Relaxed structures: Pd3Bi2AlI2

In Pd3Bi2AlI2, every I atom was replaced by Cl or Br. Each began in the structure of Pd3Bi2AlI2, and the atoms and the lattice relaxed within its symmetry.

Pd3Bi2AlI2 (I-4m2), unstable to distortion according to a learned potential, relaxed in LDA (SIESTA):
{"group": "I-4m2", "cell": {"a": 3.737, "c": 27.38}, "sites": [["Al", "2b", 0, 0, 0.5], ["Bi", "4f", 0, 0.5, 0.1085], ["I", "4e", 0, 0, 0.2002], ["Pd", "2a", 0, 0, 0], ["Pd", "4f", 0, 0.5, 0.5683]]}

Pd3Bi2AlCl2 (I-4m2), unstable to distortion according to a learned potential, relaxed in LDA (SIESTA):
{"group": "I-4m2", "cell": {"a": 3.611, "c": 25.632}, "sites": [["Al", "2b", 0, 0, 0.5], ["Bi", "4f", 0, 0.5, 0.1254], ["Cl", "4e", 0, 0, 0.2075], ["Pd", "2a", 0, 0, 0], ["Pd", "4f", 0, 0.5, 0.5756]]}

Pd3Bi2AlBr2 (I-4m2), unstable to distortion according to a learned potential, relaxed in LDA (SIESTA):
{"group": "I-4m2", "cell": {"a": 3.641, "c": 26.528}, "sites": [["Al", "2b", 0, 0, 0.5], ["Bi", "4f", 0, 0.5, 0.1192], ["Br", "4e", 0, 0, 0.2048], ["Pd", "2a", 0, 0, 0], ["Pd", "4f", 0, 0.5, 0.5725]]}

Pd3Bi2AlBr2 (I-4m2), held on the lattice of Pd3Bi2AlI2, relaxed in PBE+D3(BJ) (VASP):
{"group": "I-4m2", "cell": {"a": 3.752, "c": 27.864}, "sites": [["Al", "2b", 0, 0, 0.5], ["Bi", "4f", 0, 0.5, 0.1116], ["Br", "4e", 0, 0, 0.1928], ["Pd", "2a", 0, 0, 0], ["Pd", "4f", 0, 0.5, 0.569]]}

Pd3Bi2AlBr2 (I-4m2), held on the lattice of Pd3Bi2AlI2, relaxed in LDA (SIESTA):
{"group": "I-4m2", "cell": {"a": 3.737, "c": 27.38}, "sites": [["Al", "2b", 0, 0, 0.5], ["Bi", "4f", 0, 0.5, 0.1113], ["Br", "4e", 0, 0, 0.1939], ["Pd", "2a", 0, 0, 0], ["Pd", "4f", 0, 0.5, 0.5686]]}
